Ba2GeMoO6 (P4/mmm)

Ba2GeMoO6 was built from Ba2SnMoO6 (P4/mmm; itself made from BaSnO3 by substitution) by replacing Sn by Ge.

We optimised the atoms and lattice with plane-wave PBE, keeping the symmetry. For comparison we relaxed it with the machine-learned potential MACE-MPA-0.

Computing times, on virtual CPUs of a shared Intel Xeon (Granite Rapids) server
Method | k-points | One run
PBE | 8×8×4 | 83 s on 1 CPU
r2SCAN | 8×8×4 | 3.4 min on 1 CPU
MACE-MPA-0 | n/a | under 1 s on 1 CPU
One run is the wall time to compute the 10-atom cell from scratch, at fixed geometry with those k-points, plus any analysis of its bands, orbitals and charges, which differs between methods.

The density of states is a broadened average over interpolated bands, and can be 20% or more from the value at the Fermi level itself. PBE often misses the gap of magnetic compounds like this one. Bulk Ba2GeMoO6 was computed with parallel spins. At its relaxed geometry under PBE, the lower of two antiparallel starts ends within 15 meV per magnetic atom, so the true order is left open.

Property | Method and value
Formation energy (eV/atom) | PBE gives −2.223
Spin moment per atom (μB) | PBE gives 0.09
Volume per atom (Å³) | PBE gives 13.41, MACE-MPA-0 gives 13.49
Bulk modulus (GPa) | PBE gives 111, MACE-MPA-0 gives 135
Density of states at E_F (states/eV per atom) | PBE gives 0.24
Shear modulus (GPa) | PBE gives 86, MACE-MPA-0 gives 74

It has no band gap in PBE.

At 0 K, MACE-MPA-0 finds it unstable, with imaginary vibration at the zone centre (down to 180i cm⁻¹).

data_Ba2GeMoO6
_symmetry_space_group_name_H-M 'P4/mmm'
_symmetry_Int_Tables_number 123
_cell_length_a 4.02
_cell_length_b 4.02
_cell_length_c 8.298
_cell_angle_alpha 90
_cell_angle_beta 90
_cell_angle_gamma 90
loop_
_atom_site_label
_atom_site_fract_x
_atom_site_fract_y
_atom_site_fract_z
O1 0 0.5 0
O2 0 0 0.243
O3 0 0.5 0.5
Mo1 0 0 0
Ge1 0 0 0.5
Ba1 0.5 0.5 0.26